Computed properties of SrScPO (Pmc21)

The starting structure is a calculated one from the Open Quantum Materials Database.

HSE06: hybrid DFT (our DFT code), gave the structure
r2SCAN: meta-GGA DFT (our DFT code), relaxed for itself
MACE-MPA-0+D3(BJ): machine-learned potential, relaxed for itself

Computing times, on virtual CPUs of a shared Intel Xeon server
Method | k-points | One run
HSE06 (our DFT code) | 6×4×4 | 2.9 min on 2 CPUs
r2SCAN (our DFT code) | 6×4×4 | 1.7 min on 1 CPU
LAK (VASP) | 6×4×4 | not given
r2SCANh (VASP) | 4×3×3 | not given
MACE-MPA-0+D3(BJ) | n/a | under 1 s on 1 CPU
One run is the wall time to compute the 8-atom cell from scratch, at fixed geometry with those k-points, plus any analysis of its bands, orbitals and charges, which differs between methods. Semilocal runs correct the energies, forces and stresses of r2SCANh (VASP) for a coarse k-mesh, and a single run's time leaves them out.

The formation energy's elemental references include orthorhombic P.

The crystal is orthorhombic (Pmc21). Its primitive cell in JSON:
{"lattice_angstrom": [[4.4895, 0.0, 0.0], [0.0, 6.932, 0.0], [0.0, 0.0, 6.1061]], "species": ["O", "O", "P", "P", "Sc", "Sc", "Sr", "Sr"], "fractional": [[0.5, 0.3744, 0.9191], [0.5, 0.6256, 0.4191], [0.0, 0.2296, 0.4919], [0.0, 0.7704, 0.9919], [0.5, 0.381, 0.5889], [0.5, 0.619, 0.0889], [0.0, 0.2125, 0.9982], [0.0, 0.7875, 0.4982]]}

At 0 K, HSE06 finds no imaginary vibration at the zone centre, though PBEsol in our DFT code finds almost no stiffness against one strain.

Property | Method and value
Band gap (eV) | HSE06 gives 2.23, r2SCAN gives 1.70
Formation energy (eV/atom) | HSE06 gives −2.245, r2SCAN gives −2.337, MACE-MPA-0+D3(BJ) gives −2.177
Volume per atom (Å³) | HSE06 gives 23.75, r2SCAN gives 23.76, MACE-MPA-0+D3(BJ) gives 22.75
Bulk modulus (GPa) | MACE-MPA-0+D3(BJ) gives 65

Local-orbital LDA in the program SIESTA disagrees on the band gap, giving 1.14 eV.